Mn4As2P (Cmcm)

The starting structure is that of V4As3 (Cmcm), with V replaced by Mn, and the As on one of its sites replaced by P.

Method
VASP relaxed the atoms and the lattice in PBE, with PBE PAW potentials (P, Mn_pv, As), a 520 eV cutoff, Gaussian smearing of 0.1 eV and 8×8×2 k-points along the computed cell's own vectors. The spins are collinear and spin–orbit coupling is left out, so no moment has an orbital part. An atom's moment is the part within a sphere round it, so the atoms' moments needn't add up to the cell's. In a test, such moments on V to Ni lay typically 0.2 to 0.4 μB from measured ordered moments.

Computing times, on virtual CPUs of a shared server
Method | k-points | Work | Runs | Total CPU time
PBE (VASP) | 8×8×2 | 1 cell of 28 atoms, relaxed | 2 | 8 h
A total includes any relaxation, mostly from another method's geometry, and further runs for band edges, spin states, other properties or references, whose cells and meshes can differ.

The PBE formation energy is against the pure elements, each relaxed by the same method, and has no fitted corrections. In a test on known compounds, such values lay typically 0.05 eV per atom from measured enthalpies, and over 0.18 in one case of ten. It doesn't show whether the crystal is stable against other compounds.

Results
Property | Method and value
Net spin moment of the 28-atom cell | PBE gives 36.25 μB
Formation energy | PBE gives −0.274 eV/atom
Volume | PBE gives 13.56 Å³ per atom

In PBE the state given has parallel spins, and no gap or one of under 0.1 eV. Its spins started with sizes of 4 μB on Mn. The crystal was relaxed from a start with parallel spins. No other order was tried, so the true one is left open. The relaxation kept the symmetry of the atoms and their starting spins. Any distortions of under 0.02 Å were then averaged out.

Structure
The crystal is orthorhombic, Cmcm (No. 63), with a = 3.259 Å, b = 13.323 Å, c = 17.485 Å. These and the sites are of the conventional cell, and the computed one has 28 atoms.

Element | Site | Position | Spin moment in PBE (μB)
P | 8f | 0, 0.1544, 0.5708 | −0.10
Mn | 4a | 0, 0, 0 | 2.41
Mn | 4c | 0, 0.0507, 1/4 | 2.27
Mn | 8f | 0, 0.2690, 0.1495 | 2.36
Mn | 8f | 0, 0.4599, 0.1175 | 2.29
Mn | 8f | 0, 0.6759, 0.0275 | 2.39
As | 4c | 0, 0.4118, 1/4 | −0.11
As | 4c | 0, 0.7003, 1/4 | −0.08
As | 8f | 0, 0.0968, 0.1166 | −0.12